Orthorhombic Al4CS2O2 from first principles

Al4CS2O2 was derived from Al4CO4 (Cmc21) by replacing 50% of the O by S in an ordered pattern.

How was it computed?
Structure relaxed by HSE06 in our DFT code. Also run on that structure: G0W0@r2SCAN (VASP). Relaxed separately: r2SCAN (our DFT code).

Computing times, on virtual CPUs of a shared AMD EPYC server
Method | k-points | One run
HSE06 (our DFT code) | 3×3×2 | 77 s on 1 CPU
r2SCAN (our DFT code) | 4×4×2 | 55 s on 1 CPU
r2SCAN+rVV10 (our DFT code) | 4×4×2 | 28 s on 1 CPU
rMS-RPBEl (VASP) | 4×4×2 | not given
DD-RSH-CAM (VASP) | 2×2×1 | not given
G0W0@r2SCAN (VASP) | 3×3×1 | not given
evGW0@r2SCAN (VASP) | 3×3×1 | not given
One run is the wall time to compute the 18-atom cell from scratch, at fixed geometry with those k-points, plus any analysis of its bands, orbitals and charges, which differs between methods. One run of DD-RSH-CAM (VASP) leaves out the run for its permittivity. Semilocal runs correct the energies, forces and stresses of HSE06 (our DFT code) for a coarse k-mesh, and a single run's time leaves them out.

A machine-learned potential finds that this structure, once disturbed, distorts and gains at least 30 meV per atom. The G0W0@r2SCAN gap is rough, as its basis and k-mesh aren't fully converged. The formation energy's elemental references include diamond-cubic C and the S8 molecule. The HSE06 k-mesh is coarse, which can put its gap about 0.05 eV off.

Where are the atoms?
{"space_group": "Cmc21 (No. 36)", "abc_angstrom": [6.329, 9.446, 9.827], "angles": [90, 90, 90], "sites": [["C", "4a", 0, 0.219, 0.818], ["O", "4a", 0, 0.2104, 0.1594], ["O", "4a", 0, 0.4183, 0.3042], ["S", "8b", 0.2616, 0.4483, 0.0312], ["Al", "4a", 0, 0.1205, 0.9977], ["Al", "4a", 0, 0.5854, 0.3851], ["Al", "8b", 0.2205, 0.3222, 0.2262]]}

What is known of its stability?
At 0 K, HSE06 finds it unstable, with imaginary vibration at the zone centre (down to 101i cm⁻¹).

What does the calculation predict?
Property | HSE06 | G0W0@r2SCAN | r2SCAN
Band gap (eV) | 2.65 | 3.39 | 2.08
Formation energy (eV/atom) | −1.535 | n/a | −1.627
Volume per atom (Å³) | 16.32 | n/a | 16.32
Harmonic-mean electron mass (m_e) | n/a | n/a | 0.352
Harmonic-mean hole mass (m_e) | n/a | n/a | 0.68

In HSE06 the gap is indirect. The self-consistent evGW0@r2SCAN in the program VASP gives a band gap of 3.48 eV.